W4Se3STe4 (Pm)

This crystal was derived from WSTe (R3m; itself made from WS2 by substitution) by replacing 75% of the S by Se in an ordered pattern.

The geometry is from r2SCAN+rVV10 (500 eV cutoff) under symmetry constraints. Single-point runs followed with the hybrid HSE06. Values from rVV10 follow a separate relaxation.

Computing times, on virtual CPUs of a shared AMD EPYC server
Method | k-points | One run
r2SCAN+rVV10 | 7×4×2 | 94 s on 2 CPUs
rVV10 | 7×4×2 | 1.8 min on 1 CPU
HSE06 | 4×2×1 | 95 s on 1 CPU
One run is the wall time to compute the 12-atom cell from scratch, at fixed geometry with those k-points, plus any analysis of its bands, orbitals and charges, which differs between methods.

Spin-orbit coupling is left out of the properties listed below, though the crystal holds Te and W. The formation energy's elemental references include the S8 molecule.

data_W4Se3STe4
_symmetry_space_group_name_H-M 'Pm'
_symmetry_Int_Tables_number 6
_cell_length_a 5.89
_cell_length_b 3.401
_cell_length_c 13.839
_cell_angle_alpha 90
_cell_angle_beta 98.17
_cell_angle_gamma 90
loop_
_atom_site_label
_atom_site_fract_x
_atom_site_fract_y
_atom_site_fract_z
Se1 0.7138 0 0.1397
S1 0.2089 0.5 0.1284
Se2 0.1221 0 0.364
Se3 0.6207 0.5 0.3643
Te1 0.1273 0.5 0.8836
Te2 0.6295 0 0.8874
Te3 0.206 0 0.6182
Te4 0.7064 0.5 0.6184
W1 0.994 0.5 0.482
W2 0.4942 0 0.4824
W3 0.0123 0 0.0217
W4 0.502 0.5 0.0221

At 0 K, r2SCAN+rVV10 finds no imaginary vibration at the zone centre.

Property | r2SCAN+rVV10 | HSE06 | rVV10
Band gap (eV) | 0.68 | 1.01 | 0.50
Formation energy (eV/atom) | −0.347 | n/a | −0.226
Volume per atom (Å³) | 22.86 | n/a | 23.62
Bulk modulus (GPa) | n/a | n/a | 46
Harmonic-mean electron mass (m_e) | 0.767 | n/a | 0.734

In r2SCAN+rVV10 the gap is indirect; the valence edge is mainly W d and Se p; the conduction edge is mainly W d.